Relaxed structures: CuPN2

The amount of Rh in CuPN2 was varied, by putting it in place of one P atom in cells of 64, 40 and 16 atoms. In each cell the atoms and the lattice relaxed.

CuPN2 (I-42d), relaxed in WC (Quantum ESPRESSO):
{"group": "I-42d", "cell": {"a": 4.425, "c": 7.782}, "sites": [["Cu", "4a", 0, 0, 0], ["N", "8d", 0.1725, 0.75, 0.625], ["P", "4b", 0, 0, 0.5]]}

CuPN2 (I-42d), relaxed in r2SCAN+SOC (our DFT code):
{"group": "I-42d", "cell": {"a": 4.461, "c": 7.692}, "sites": [["Cu", "4a", 0, 0, 0], ["N", "8d", 0.1659, 0.75, 0.625], ["P", "4b", 0, 0, 0.5]]}

Rh substituting for P in CuPN2 (I-42d), 6.25% Rh, relaxed in HSE06 (our DFT code):
{"group": "I-4", "cell": {"a": 8.986, "c": 15.446}, "sites": [["Cu", "2c", 0, 0.5, 0.25], ["Cu", "2d", 0, 0.5, 0.75], ["Cu", "4e", 0, 0, 0.2491], ["Cu", "8g", 0.0005, 0.7566, 0.8789], ["Cu", "8g", 0.0013, 0.7523, 0.3759], ["Cu", "8g", 0.2478, 0.2496, 0.4988], ["N", "8g", 0.0797, 0.8747, 0.5626], ["N", "8g", 0.0802, 0.3761, 0.0631], ["N", "8g", 0.0803, 0.3759, 0.5637], ["N", "8g", 0.1001, 0.8597, 0.0716], ["N", "8g", 0.1228, 0.1707, 0.187], ["N", "8g", 0.1248, 0.6707, 0.6887], ["N", "8g", 0.1255, 0.1698, 0.6878], ["N", "8g", 0.1263, 0.6616, 0.1914], ["P", "2b", 0, 0, 0.5], ["P", "4f", 0, 0.5, 0.5002], ["P", "8g", 0, 0.2501, 0.6258], ["P", "8g", 0.0035, 0.7424, 0.1286], ["P", "8g", 0.2481, 0.2493, 0.2491], ["Rh", "2a", 0, 0, 0]]}

Rh substituting for P in CuPN2 (I-42d), 6.25% Rh, relaxed in PBEsol (our DFT code):
{"group": "I-4", "cell": {"a": 8.852, "c": 15.694}, "sites": [["Cu", "2c", 0, 0.5, 0.25], ["Cu", "2d", 0, 0.5, 0.75], ["Cu", "4e", 0, 0, 0.2491], ["Cu", "8g", 0.001, 0.7575, 0.8789], ["Cu", "8g", 0.0016, 0.7525, 0.3761], ["Cu", "8g", 0.2475, 0.2499, 0.4988], ["N", "8g", 0.0849, 0.8749, 0.5627], ["N", "8g", 0.0853, 0.3758, 0.5638], ["N", "8g", 0.0857, 0.376, 0.0631], ["N", "8g", 0.1061, 0.8575, 0.0719], ["N", "8g", 0.1228, 0.1658, 0.1872], ["N", "8g", 0.1249, 0.6648, 0.6886], ["N", "8g", 0.1252, 0.1644, 0.688], ["N", "8g", 0.1265, 0.6561, 0.1915], ["P", "2b", 0, 0, 0.5], ["P", "4f", 0, 0.5, 0.5001], ["P", "8g", 0.0002, 0.7498, 0.6259], ["P", "8g", 0.0041, 0.7426, 0.1283], ["P", "8g", 0.2482, 0.2493, 0.2492], ["Rh", "2a", 0, 0, 0]]}

Rh substituting for P in CuPN2 (I-42d), 6.25% Rh, relaxed in r2SCAN (our DFT code):
{"group": "I-4", "cell": {"a": 8.941, "c": 15.558}, "sites": [["Cu", "2c", 0, 0.5, 0.25], ["Cu", "2d", 0, 0.5, 0.75], ["Cu", "4e", 0, 0, 0.2486], ["Cu", "8g", 0.0012, 0.7589, 0.8801], ["Cu", "8g", 0.0016, 0.7525, 0.3764], ["Cu", "8g", 0.2477, 0.2496, 0.4982], ["N", "8g", 0.0815, 0.8747, 0.5627], ["N", "8g", 0.0822, 0.376, 0.5641], ["N", "8g", 0.0822, 0.3763, 0.0631], ["N", "8g", 0.1045, 0.8568, 0.0723], ["N", "8g", 0.1221, 0.169, 0.1869], ["N", "8g", 0.1247, 0.6689, 0.6891], ["N", "8g", 0.1258, 0.1677, 0.6879], ["N", "8g", 0.1263, 0.6584, 0.192], ["P", "2b", 0, 0, 0.5], ["P", "4f", 0, 0.5, 0.5003], ["P", "8g", 0, 0.2502, 0.6262], ["P", "8g", 0.0047, 0.7421, 0.1284], ["P", "8g", 0.2475, 0.2492, 0.2489], ["Rh", "2a", 0, 0, 0]]}

Rh substituting for P in CuPN2 (I-42d), 6.25% Rh, relaxed in r2SCAN+SOC (our DFT code):
{"group": "I-4", "cell": {"a": 8.941, "c": 15.558}, "sites": [["Cu", "2a", 0, 0, 0], ["Cu", "2b", 0, 0, 0.5], ["Cu", "4f", 0, 0.5, 0.0014], ["Cu", "8g", 0.0012, 0.2588, 0.1301], ["Cu", "8g", 0.0016, 0.2524, 0.6264], ["Cu", "8g", 0.2478, 0.7497, 0.7483], ["N", "8g", 0.0816, 0.3747, 0.8127], ["N", "8g", 0.0822, 0.876, 0.8141], ["N", "8g", 0.0822, 0.8763, 0.3131], ["N", "8g", 0.1045, 0.3568, 0.3224], ["N", "8g", 0.1221, 0.669, 0.4369], ["N", "8g", 0.1247, 0.1689, 0.9391], ["N", "8g", 0.1258, 0.6677, 0.9378], ["N", "8g", 0.1263, 0.1584, 0.442], ["P", "2d", 0, 0.5, 0.75], ["P", "4e", 0, 0, 0.2497], ["P", "8g", 0, 0.7502, 0.8762], ["P", "8g", 0.0048, 0.2421, 0.3784], ["P", "8g", 0.2474, 0.7492, 0.4989], ["Rh", "2c", 0, 0.5, 0.25]]}

Rh substituting for P in CuPN2 (I-42d), 10% Rh, relaxed in HSE06 (our DFT code):
{"group": "I-4", "cell": {"a": 10.043, "c": 7.8}, "sites": [["Cu", "2a", 0, 0, 0], ["Cu", "2d", 0, 0.5, 0.75], ["Cu", "8g", 0.0965, 0.7995, 0.2598], ["Cu", "8g", 0.0976, 0.3071, 0.49], ["N", "8g", 0.0117, 0.1314, 0.625], ["N", "8g", 0.0298, 0.6884, 0.8692], ["N", "8g", 0.0726, 0.6327, 0.3992], ["N", "8g", 0.0844, 0.1671, 0.1195], ["N", "8g", 0.2226, 0.7371, 0.6351], ["P", "2b", 0, 0, 0.5], ["P", "8g", 0.1018, 0.8031, 0.7519], ["P", "8g", 0.1046, 0.2944, 0.9879], ["Rh", "2c", 0, 0.5, 0.25]]}

Rh substituting for P in CuPN2 (I-42d), 10% Rh, relaxed in PBEsol (our DFT code):
{"group": "I-4", "cell": {"a": 9.897, "c": 7.923}, "sites": [["Cu", "2a", 0, 0, 0], ["Cu", "2c", 0, 0.5, 0.25], ["Cu", "8g", 0.0961, 0.2988, 0.5122], ["Cu", "8g", 0.0981, 0.8067, 0.7403], ["N", "8g", 0.0158, 0.6336, 0.8751], ["N", "8g", 0.0326, 0.1843, 0.119], ["N", "8g", 0.0716, 0.1375, 0.6508], ["N", "8g", 0.0796, 0.6653, 0.3698], ["N", "8g", 0.2276, 0.2386, 0.8858], ["P", "2d", 0, 0.5, 0.75], ["P", "8g", 0.1026, 0.3035, 0.0018], ["P", "8g", 0.1044, 0.7948, 0.238], ["Rh", "2b", 0, 0, 0.5]]}

Rh substituting for P in CuPN2 (I-42d), 10% Rh, relaxed in r2SCAN (our DFT code):
{"group": "I-4", "cell": {"a": 9.992, "c": 7.867}, "sites": [["Cu", "2a", 0, 0, 0], ["Cu", "2c", 0, 0.5, 0.25], ["Cu", "8g", 0.0956, 0.2979, 0.513], ["Cu", "8g", 0.098, 0.8082, 0.7364], ["N", "8g", 0.013, 0.632, 0.8754], ["N", "8g", 0.0305, 0.187, 0.1183], ["N", "8g", 0.0728, 0.1361, 0.653], ["N", "8g", 0.0825, 0.6662, 0.3686], ["N", "8g", 0.2257, 0.2381, 0.8872], ["P", "2d", 0, 0.5, 0.75], ["P", "8g", 0.1022, 0.3037, 0.0023], ["P", "8g", 0.1051, 0.7945, 0.2368], ["Rh", "2b", 0, 0, 0.5]]}

Rh substituting for P in CuPN2 (I-42d), 10% Rh, relaxed in r2SCAN+SOC (our DFT code):
{"group": "I-4", "cell": {"a": 9.992, "c": 7.868}, "sites": [["Cu", "2a", 0, 0, 0], ["Cu", "2c", 0, 0.5, 0.25], ["Cu", "8g", 0.0955, 0.2978, 0.5129], ["Cu", "8g", 0.098, 0.8081, 0.7365], ["N", "8g", 0.013, 0.632, 0.8754], ["N", "8g", 0.0305, 0.187, 0.1183], ["N", "8g", 0.0728, 0.1361, 0.6531], ["N", "8g", 0.0825, 0.6662, 0.3686], ["N", "8g", 0.2257, 0.238, 0.8872], ["P", "2d", 0, 0.5, 0.75], ["P", "8g", 0.1022, 0.3037, 0.0023], ["P", "8g", 0.1051, 0.7945, 0.2368], ["Rh", "2b", 0, 0, 0.5]]}

Rh substituting for P in CuPN2 (I-42d), 25% Rh, relaxed in HSE06 (our DFT code):
16
Lattice="-2.2564 2.2166 3.9908 2.2564 -2.2166 3.9908 4.5875 4.5081 0" pbc="T T T"
Rh 2.275 0.019 2.097
N 3.425 3.745 2.936
N 0.948 0.876 3.132
Cu 2.318 -2.058 3.981
Cu 2.232 2.095 3.981
P 0.185 4.486 4
P 4.44 4.493 4
N -0.982 1.035 4.912
N 1.019 3.436 4.912
N 3.88 1.139 4.961
N 5.258 3.407 4.961
Cu 2.275 0.019 5.98
P 4.569 2.273 5.956
Cu 2.312 4.489 5.966
N 3.456 3.018 6.926
N 1.346 1.378 7.123

Rh substituting for P in CuPN2 (I-42d), 25% Rh, relaxed in PBEsol (our DFT code):
16
Lattice="-2.2388 2.1563 4.0559 2.2388 -2.1563 4.0559 4.5774 4.4103 0" pbc="T T T"
Rh 2.264 0.024 2.174
N 3.426 3.625 2.972
N 0.899 0.929 3.18
Cu 2.292 -1.907 4.087
Cu 2.235 1.956 4.087
P 0.232 4.34 4.061
P 4.395 4.431 4.061
N -1.053 1.038 4.984
N 3.845 1.102 5.038
N 1.103 3.323 4.984
N 5.26 3.357 5.038
Cu 2.264 0.024 6.024
P 4.552 2.23 6.055
Cu 2.314 4.386 6.054
N 3.441 2.991 7.028
N 1.39 1.276 7.236

Rh substituting for P in CuPN2 (I-42d), 25% Rh, relaxed in r2SCAN (our DFT code):
16
Lattice="-2.2516 2.1712 4.0147 2.2516 -2.1712 4.0147 4.6702 4.5098 0" pbc="T T T"
Rh 2.293 0.042 2.157
N 3.509 3.744 2.915
N 0.899 0.926 3.158
P 0.286 4.408 4.01
P 4.467 4.528 4.01
Cu 2.342 -1.845 4.095
Cu 2.245 1.929 4.095
N -1.055 1.039 4.934
N 1.139 3.387 4.934
N 3.94 1.156 4.967
N 5.317 3.437 4.967
Cu 2.293 0.042 5.985
P 4.628 2.297 5.975
Cu 2.377 4.468 5.974
N 3.497 3.02 6.93
N 1.436 1.329 7.173

Rh substituting for P in CuPN2 (I-42d), 25% Rh, relaxed in WC (Quantum ESPRESSO):
16
Lattice="-2.2445 2.159 4.0659 2.2445 -2.159 4.0659 4.5886 4.4165 0" pbc="T T T"
Rh 2.269 0.025 2.183
N 3.433 3.63 2.978
N 0.897 0.934 3.189
Cu 2.296 -1.906 4.095
Cu 2.243 1.955 4.095
P 0.236 4.344 4.072
P 4.403 4.44 4.072
N -1.061 1.042 4.996
N 3.856 1.102 5.05
N 1.111 3.326 4.996
N 5.272 3.364 5.05
Cu 2.269 0.025 6.037
P 4.564 2.233 6.069
Cu 2.319 4.392 6.073
N 3.45 2.995 7.044
N 1.397 1.274 7.255

Rh substituting for P in CuPN2 (I-42d), 25% Rh, relaxed in r2SCAN+SOC (our DFT code):
16
Lattice="-2.252 2.1717 4.0148 2.252 -2.1717 4.0148 4.668 4.5078 0" pbc="T T T"
Rh 2.293 0.041 2.155
N 3.506 3.741 2.916
N 0.899 0.924 3.158
P 0.284 4.408 4.01
P 4.466 4.526 4.01
Cu 2.342 -1.85 4.094
Cu 2.244 1.932 4.094
N -1.055 1.038 4.935
N 1.137 3.388 4.935
N 3.938 1.155 4.968
N 5.316 3.435 4.968
Cu 2.293 0.041 5.985
P 4.627 2.295 5.976
Cu 2.375 4.467 5.976
N 3.496 3.02 6.931
N 1.435 1.329 7.173
